Relaxed structures: Cs2NaAlF6

In Cs2NaAlF6, one F atom in 24 was replaced by H or S. All runs used one cell of 40 atoms, in which the atoms and the lattice relaxed.

Cs2NaAlF6 (Fm-3m), relaxed in r2SCAN+rVV10:
{"group": "Fm-3m", "cell": {"a": 8.529}, "sites": [["Al", "4b", 0, 0, 0.5], ["Cs", "8c", 0.25, 0.25, 0.25], ["F", "24e", 0, 0, 0.285], ["Na", "4a", 0, 0, 0]]}

H substituting for F in Cs2NaAlF6 (Fm-3m), 1 in 24, relaxed in r2SCAN:
{"group": "P4mm", "cell": {"a": 8.57, "c": 8.66}, "sites": [["Al", "1a", 0, 0, 0.5015], ["Al", "1b", 0.5, 0.5, 0.5002], ["Al", "2c", 0, 0.5, 0.0001], ["Cs", "4d", 0.249, 0.249, 0.2505], ["Cs", "4d", 0.2512, 0.2512, 0.7495], ["F", "1a", 0, 0, 0.2894], ["F", "1a", 0, 0, 0.7136], ["F", "1b", 0.5, 0.5, 0.2873], ["F", "2c", 0, 0.5, 0.212], ["F", "2c", 0, 0.5, 0.7882], ["F", "4e", 0, 0.2142, 0.5014], ["F", "4e", 0, 0.2858, 0.9997], ["F", "4f", 0.2146, 0.5, 0.0006], ["F", "4f", 0.284, 0.5, 0.4973], ["H", "1b", 0.5, 0.5, 0.6994], ["Na", "1a", 0, 0, 0.9976], ["Na", "1b", 0.5, 0.5, 0.0155], ["Na", "2c", 0, 0.5, 0.4993]]}

H substituting for F in Cs2NaAlF6 (Fm-3m), 1 in 24, relaxed in PBEsol:
{"group": "P4mm", "cell": {"a": 8.553, "c": 8.611}, "sites": [["Al", "1a", 0, 0, 0.5012], ["Al", "1b", 0.5, 0.5, 0.5009], ["Al", "2c", 0, 0.5, 0], ["Cs", "4d", 0.2492, 0.2492, 0.2505], ["Cs", "4d", 0.2512, 0.2512, 0.7495], ["F", "1a", 0, 0, 0.2871], ["F", "1a", 0, 0, 0.715], ["F", "1b", 0.5, 0.5, 0.2863], ["F", "2c", 0, 0.5, 0.2137], ["F", "2c", 0, 0.5, 0.7862], ["F", "4e", 0, 0.2153, 0.501], ["F", "4e", 0, 0.2848, 0.9997], ["F", "4f", 0.2157, 0.5, 0.0002], ["F", "4f", 0.2831, 0.5, 0.4984], ["H", "1b", 0.5, 0.5, 0.703], ["Na", "1a", 0, 0, 0.9982], ["Na", "1b", 0.5, 0.5, 0.012], ["Na", "2c", 0, 0.5, 0.4998]]}

H substituting for F in Cs2NaAlF6 (Fm-3m), 1 in 24, relaxed in r2SCAN+rVV10:
{"group": "P4mm", "cell": {"a": 8.51, "c": 8.574}, "sites": [["Al", "1a", 0, 0, 0.5011], ["Al", "1b", 0.5, 0.5, 0.501], ["Al", "2c", 0, 0.5, 0.0001], ["Cs", "4d", 0.2493, 0.2493, 0.2504], ["Cs", "4d", 0.2509, 0.2509, 0.7495], ["F", "1a", 0, 0, 0.287], ["F", "1a", 0, 0, 0.715], ["F", "1b", 0.5, 0.5, 0.2862], ["F", "2c", 0, 0.5, 0.2139], ["F", "2c", 0, 0.5, 0.7863], ["F", "4e", 0, 0.2154, 0.501], ["F", "4e", 0, 0.2846, 0.9998], ["F", "4f", 0.2158, 0.5, 0.0005], ["F", "4f", 0.2829, 0.5, 0.498], ["H", "1b", 0.5, 0.5, 0.7023], ["Na", "1a", 0, 0, 0.9988], ["Na", "1b", 0.5, 0.5, 0.0128], ["Na", "2c", 0, 0.5, 0.4993]]}

S substituting for F in Cs2NaAlF6 (Fm-3m), 1 in 24, spin-polarized, relaxed in r2SCAN:
{"group": "P4mm", "cell": {"a": 8.587, "c": 9.046}, "sites": [["Al", "1a", 0, 0, 0.49], ["Al", "1b", 0.5, 0.5, 0.4797], ["Al", "2c", 0, 0.5, 0.0065], ["Cs", "4d", 0.2371, 0.2371, 0.7541], ["Cs", "4d", 0.249, 0.249, 0.2472], ["F", "1a", 0, 0, 0.2869], ["F", "1a", 0, 0, 0.6917], ["F", "1b", 0.5, 0.5, 0.28], ["F", "2c", 0, 0.5, 0.2113], ["F", "2c", 0, 0.5, 0.8048], ["F", "4e", 0, 0.2142, 0.4907], ["F", "4e", 0, 0.2835, 0.007], ["F", "4f", 0.2117, 0.5, 0.0093], ["F", "4f", 0.2858, 0.5, 0.4837], ["Na", "1a", 0, 0, 0.0282], ["Na", "1b", 0.5, 0.5, 0.0337], ["Na", "2c", 0, 0.5, 0.4772], ["S", "1b", 0.5, 0.5, 0.7421]]}

S substituting for F in Cs2NaAlF6 (Fm-3m), 1 in 24, spin-polarized, relaxed in PBEsol:
{"group": "P4mm", "cell": {"a": 8.56, "c": 8.993}, "sites": [["Al", "1a", 0, 0, 0.4929], ["Al", "1b", 0.5, 0.5, 0.4783], ["Al", "2c", 0, 0.5, 0.0057], ["Cs", "4d", 0.2384, 0.2384, 0.7546], ["Cs", "4d", 0.2485, 0.2485, 0.2474], ["F", "1a", 0, 0, 0.2876], ["F", "1a", 0, 0, 0.6975], ["F", "1b", 0.5, 0.5, 0.2772], ["F", "2c", 0, 0.5, 0.2122], ["F", "2c", 0, 0.5, 0.8016], ["F", "4e", 0, 0.2153, 0.4936], ["F", "4e", 0, 0.2823, 0.0058], ["F", "4f", 0.2129, 0.5, 0.0085], ["F", "4f", 0.2844, 0.5, 0.4825], ["Na", "1a", 0, 0, 0.024], ["Na", "1b", 0.5, 0.5, 0.0316], ["Na", "2c", 0, 0.5, 0.4809], ["S", "1b", 0.5, 0.5, 0.7402]]}

S substituting for F in Cs2NaAlF6 (Fm-3m), 1 in 24, spin-polarized, relaxed in r2SCAN+rVV10:
{"group": "P4mm", "cell": {"a": 8.531, "c": 8.914}, "sites": [["Al", "1a", 0, 0, 0.4913], ["Al", "1b", 0.5, 0.5, 0.4821], ["Al", "2c", 0, 0.5, 0.0047], ["Cs", "4d", 0.2378, 0.2378, 0.7528], ["Cs", "4d", 0.2488, 0.2488, 0.2473], ["F", "1a", 0, 0, 0.2855], ["F", "1a", 0, 0, 0.6964], ["F", "1b", 0.5, 0.5, 0.2804], ["F", "2c", 0, 0.5, 0.2121], ["F", "2c", 0, 0.5, 0.7993], ["F", "4e", 0, 0.2152, 0.4922], ["F", "4e", 0, 0.2826, 0.0048], ["F", "4f", 0.2128, 0.5, 0.0072], ["F", "4f", 0.2842, 0.5, 0.4858], ["Na", "1a", 0, 0, 0.0214], ["Na", "1b", 0.5, 0.5, 0.0358], ["Na", "2c", 0, 0.5, 0.4843], ["S", "1b", 0.5, 0.5, 0.7455]]}
